Orthorhombic BaSrGa2F10 from first principles

This crystal was modelled from BaBF5 (Amm2) by replacing 50% of the Ba by Sr in an ordered pattern, then replacing B by Ga.

How was it computed?
The geometry is from r2SCAN (VASP, 520 eV cutoff) under symmetry constraints. Values from the hybrid HSE06 (VASP) follow a separate relaxation.

Computing times, on virtual CPUs of a shared Intel Xeon server
Method | k-points | One run
r2SCAN (VASP) | 6×6×6 | not given
r2SCAN (GPAW) | 6×6×6 | 9.5 min on 8 CPUs
mBJ (VASP) | 6×6×6 | not given
HSE06 (VASP) | 3×3×3 | not given
r2SCANh (VASP) | 3×3×3 | not given
One run is the wall time to compute the 14-atom cell from scratch, at fixed geometry with those k-points, plus any analysis of its bands, orbitals and charges, which differs between methods. Semilocal runs correct the energies, forces and stresses of HSE06 (VASP) and r2SCANh (VASP) for a coarse k-mesh, and a single run's time leaves them out.

The cell's proportions changed by 83% as it relaxed. A machine-learned potential finds that this structure, once disturbed, distorts and gains at least 52 meV per atom. Relaxed with r2SCAN (GPAW) in place of r2SCAN (VASP), this cell has proportions that differ by 2%, so its geometry is uncertain. The HSE06 k-mesh is coarse, which can put its gap about 0.05 eV off.

Where are the atoms?
The crystal is orthorhombic (Imm2). Its primitive cell in extended XYZ format, in Å:
14
Lattice="0 -4.9804 0 7.4899 -2.4902 2.9438 -7.4899 2.4902 2.9438" pbc="T T T"
Ga 3.726 -4.98 4.074
Ga -3.726 0 4.074
F 0 0 2.034
F 0 -2.49 5.186
F 1.858 -4.98 4.143
F 1.92 -2.49 1.096
F -1.92 -2.49 1.096
F -1.858 0 4.143
F 3.694 -1.253 2.618
F -3.694 -1.253 2.618
F 3.694 -3.728 2.618
F -3.694 -3.728 2.618
Sr 0 0 5.633
Ba 0 -2.49 2.733

What does the calculation predict?
Property | r2SCAN | HSE06
Band gap (eV) | 5.95 | 7.53
Formation energy (eV/atom) | −3.360 | −3.242
Volume per atom (Å³) | 15.69 | 16.13
Harmonic-mean electron mass (m_e) | 0.579 | n/a

In r2SCAN the gap is nearly direct; the valence edge is mainly F p; the conduction edge is mainly Ga s. In GPAW, r2SCAN gives a volume per atom of 16.04 Å³. GLLB-SC in the program GPAW has no result, as it didn't converge within the allowed steps.

What is known of its stability?
At 0 K, the machine-learned potential PET-MAD-S 1.6+D3(BJ) finds it unstable, with imaginary vibration at the zone centre (down to 113i cm⁻¹).